Monoclinic BeHgZn3S3Te2 from first principles

BeHgZn3S3Te2 was derived from Cd2Zn3S3Te2 (Cm; itself made from ZnS by substitution) by replacing 50% of the Cd by Hg in an ordered pattern, then replacing Cd by Be.

Method
The geometry is from HSE06 (our DFT code, 420 eV cutoff) under symmetry constraints. Values from r2SCAN (our DFT code) and the machine-learned potential MACE-MPA-0+D3(BJ) follow a separate relaxation.

Computing times, on virtual CPUs of a shared AMD EPYC server
Method | k-points | One run
HSE06 (our DFT code) | 3×3×3 | 81 s on 1 CPU
r2SCAN (our DFT code) | 6×6×6 | 2.8 min on 1 CPU
r2SCAN+rVV10 (our DFT code) | 6×6×6 | 79 s on 1 CPU
r2SCANh (our DFT code) | 4×4×4 | 2.6 min on 2 CPUs
MACE-MPA-0+D3(BJ) | n/a | under 1 s on 1 CPU
One run is the wall time to compute the 10-atom cell from scratch, at fixed geometry with those k-points, plus any analysis of its bands, orbitals and charges, which differs between methods. Semilocal runs correct the energies, forces and stresses of HSE06 (our DFT code) and r2SCANh (our DFT code) for a coarse k-mesh, and a single run's time leaves them out.

Spin-orbit coupling is left out of the properties listed below, though the crystal holds Hg and Te. The formation energy's elemental references include the S8 molecule. The HSE06 k-mesh is coarse, which can put its gap about 0.1 eV off.

Structure
The crystal is monoclinic (Cm). Its primitive cell in extended XYZ format, in Å:
10
Lattice="0 -3.9919 0 -6.72 1.9959 0.0251 -1.8003 1.9959 -8.5757" pbc="T T T"
S -0.544 -1.996 -1.151
S -6.057 0 -8.158
S -3.427 0 -2.752
Zn -6.6 -1.996 -0.014
Zn -2.895 -1.996 -1.561
Zn -2.668 0 -4.961
Hg -5.925 0 -3.306
Be -5.636 1.996 -7.172
Te -3.308 1.996 -6.507
Te -6.771 1.996 -5.02

Properties
Property | HSE06 | r2SCAN | MACE-MPA-0+D3(BJ)
Band gap (eV) | 1.32 | 0.87 | n/a
Formation energy (eV/atom) | −0.640 | −0.630 | −0.511
Volume per atom (Å³) | 23.02 | 22.84 | 22.37
Bulk modulus (GPa) | n/a | n/a | 61

In HSE06 the gap is indirect. optPBE-vdW typically makes a semiconductor's gap 1.0 eV too narrow. OptPBE-vdW in the program VASP disagrees on the band gap, giving 0.30 eV. VdW-DF-cx in the program VASP disagrees on the band gap, giving 0.41 eV.

Stability
At 0 K, HSE06 finds no imaginary vibration at the zone centre, though PBEsol in our DFT code finds a vibration that is very soft or unstable.